Relaxed structures: Hf5CN4

A uniaxial stress strained Hf5CN4 along [0001]. Positive strain is tensile. Indices refer to the conventional cell of the ordered crystal (R-3m). On the cubic axes of the simpler crystal in which C and N aren't told apart, [0001] is of the type <111>. The atoms and the rest of the lattice relaxed, so that the only stress is the imposed one.

Hf5CN4 (R-3m), -2% uniaxial strain along [0001], relaxed in PBEsol (VASP):
{"group": "R-3m", "cell": {"a": 3.215, "c": 38.227}, "sites": [["C", "3a", 0, 0, 0], ["Hf", "3b", 0, 0, 0.5], ["Hf", "6c", 0, 0, 0.1008], ["Hf", "6c", 0, 0, 0.3], ["N", "6c", 0, 0, 0.1999], ["N", "6c", 0, 0, 0.4014]]}

Hf5CN4 (R-3m), -1% uniaxial strain along [0001], relaxed in PBEsol (VASP):
{"group": "R-3m", "cell": {"a": 3.206, "c": 38.618}, "sites": [["C", "3a", 0, 0, 0], ["Hf", "3b", 0, 0, 0.5], ["Hf", "6c", 0, 0, 0.1008], ["Hf", "6c", 0, 0, 0.3001], ["N", "6c", 0, 0, 0.1999], ["N", "6c", 0, 0, 0.4014]]}

Hf5CN4 (R-3m), +1% uniaxial strain along [0001], relaxed in PBEsol (VASP):
{"group": "R-3m", "cell": {"a": 3.188, "c": 39.398}, "sites": [["C", "3a", 0, 0, 0], ["Hf", "3b", 0, 0, 0.5], ["Hf", "6c", 0, 0, 0.1007], ["Hf", "6c", 0, 0, 0.3002], ["N", "6c", 0, 0, 0.1999], ["N", "6c", 0, 0, 0.4013]]}

Hf5CN4 (R-3m), +2% uniaxial strain along [0001], relaxed in PBEsol (VASP):
{"group": "R-3m", "cell": {"a": 3.179, "c": 39.788}, "sites": [["C", "3a", 0, 0, 0], ["Hf", "3b", 0, 0, 0.5], ["Hf", "6c", 0, 0, 0.1007], ["Hf", "6c", 0, 0, 0.3002], ["N", "6c", 0, 0, 0.1999], ["N", "6c", 0, 0, 0.4012]]}

Hf5CN4 (R-3m), +2% uniaxial strain along [0001], other dimensions held, relaxed in PBEsol (VASP):
{"group": "R-3m", "cell": {"a": 3.197, "c": 39.788}, "sites": [["C", "3a", 0, 0, 0], ["Hf", "3b", 0, 0, 0.5], ["Hf", "6c", 0, 0, 0.1007], ["Hf", "6c", 0, 0, 0.3003], ["N", "6c", 0, 0, 0.1999], ["N", "6c", 0, 0, 0.4013]]}
